Computed properties of Mg2BiTe2 (P63/mmc)

This crystal was derived from Mg2SbTe2 (P63/mmc; itself made from Ni2SbTe2 by substitution) by replacing Sb by Bi.

How was it computed?
VASP relaxed the cell in PBE+D3(BJ), with PBE PAW potentials (Mg, Te, Bi_d), a 450 eV cutoff, Gaussian smearing of 0.1 eV.

Computing times, on virtual CPUs of a shared server
Method | k-points | One run
PBE+D3(BJ) (VASP) | 9×9×2 | 2.5 min on 1 CPU
r2SCAN+D3(BJ) (VASP) | 9×9×2 | 6 min on 1 CPU
One run is the wall time to compute the 10-atom cell from scratch, at fixed geometry with those k-points, plus any analysis of its bands, orbitals and charges, which differs between methods.

A machine-learned potential finds that this structure, once disturbed, distorts and gains at least 129 meV per atom. The density of states is a broadened average over interpolated bands, and can be 20% or more from the value at the Fermi level itself.

Where are the atoms?
The crystal is hexagonal (P63/mmc). Its primitive cell in extended XYZ format, in Å:
10
Lattice="4.4442 0 0 -2.2221 3.8488 0 0 0 16.5313" pbc="T T T"
Mg 0 0 2.413
Mg 0 0 10.678
Mg 0 0 14.119
Mg 0 0 5.853
Bi 0 2.566 4.133
Bi 2.222 1.283 12.398
Te 0 2.566 9.519
Te 2.222 1.283 1.254
Te 2.222 1.283 7.012
Te 0 2.566 15.278

What does the calculation predict?
Property | PBE+D3(BJ)
Formation energy (eV/atom) | −0.274
Volume per atom (Å³) | 28.28
Density of states at E_F (states/eV per atom) | 0.80

It has no band gap in PBE+D3(BJ), and the states at the Fermi level are mainly Bi p and Te p.